Relaxed structures: NaCoO2

Films of NaCoO2 with (11-20) faces were cut to different thicknesses. Each has the bulk's composition, and bare surfaces. Indices refer to the conventional cell of the ordered crystal (R-3m). The in-plane lattice was held at the bulk's, and all atoms relaxed.

The (11-20) surface of NaCoO2 (R-3m), 4.4 Å film, relaxed in PBE (GPAW):
12
Lattice="5.4694 -0.0083 0 -1.5652 4.8324 0 0 0 15.9299" pbc="T T F"
Na -0.783 2.416 6.189
O 1.385 1.192 6.574
O 2.519 3.632 6.574
Co 2.735 -0.004 6.755
Na 0 0 7.965
O 3.505 1.273 7.965
Co 1.952 2.412 7.965
O 0.399 3.551 7.965
Co 2.735 -0.004 9.175
O 1.385 1.192 9.356
O 2.519 3.632 9.356
Na -0.783 2.416 9.741

The (11-20) surface of NaCoO2 (R-3m), 5.9 Å film, relaxed in PBE (GPAW):
16
Lattice="5.4694 -0.0083 0 -1.5652 4.8324 0 0 0 17.3948" pbc="T T F"
Na -0.783 2.416 6.187
O 1.358 1.213 6.551
O 2.546 3.611 6.551
Co 2.735 -0.004 6.71
Na 0 0 7.901
O 3.418 1.198 7.942
Co 1.952 2.412 7.909
O 0.486 3.626 7.942
Co 2.735 -0.004 9.486
O 1.269 1.21 9.453
Na -0.783 2.416 9.494
O 2.635 3.614 9.453
Co 1.952 2.412 10.685
O 3.329 1.195 10.844
O 0.575 3.629 10.844
Na 0 0 11.208

The (11-20) surface of NaCoO2 (R-3m), 7.3 Å film, relaxed in PBE (GPAW):
20
Lattice="5.4694 -0.0083 0 -1.5652 4.8324 0 0 0 18.8598" pbc="T T F"
Na -0.783 2.416 6.17
O 1.358 1.222 6.547
O 2.546 3.602 6.547
Co 2.735 -0.004 6.684
Na 0 0 7.892
Co 1.952 2.412 7.929
O 3.401 1.165 7.974
O 0.503 3.659 7.974
Co 2.735 -0.004 9.43
O 1.28 1.279 9.43
Na -0.783 2.416 9.43
O 2.624 3.545 9.43
O 3.401 1.165 10.886
Co 1.952 2.412 10.931
O 0.503 3.659 10.886
Na 0 0 10.968
Co 2.735 -0.004 12.175
O 1.358 1.222 12.312
O 2.546 3.602 12.312
Na -0.783 2.416 12.69

The (11-20) surface of NaCoO2 (R-3m), 8.8 Å film, relaxed in PBE (GPAW):
24
Lattice="5.4694 -0.0083 0 -1.5652 4.8324 0 0 0 20.3247" pbc="T T F"
Na -0.783 2.416 6.166
O 1.358 1.224 6.546
O 2.546 3.6 6.546
Co 2.735 -0.004 6.689
Na 0 0 7.878
Co 1.952 2.412 7.923
O 3.405 1.166 7.966
O 0.499 3.659 7.966
O 1.284 1.289 9.441
Na -0.783 2.416 9.418
O 2.62 3.535 9.441
Co 2.735 -0.004 9.45
Na 0 0 10.907
O 3.403 1.119 10.883
Co 1.952 2.412 10.875
O 0.501 3.705 10.883
Co 2.735 -0.004 12.402
O 1.281 1.242 12.358
Na -0.783 2.416 12.447
O 2.623 3.582 12.358
Co 1.952 2.412 13.636
O 3.329 1.184 13.779
O 0.575 3.64 13.779
Na 0 0 14.158
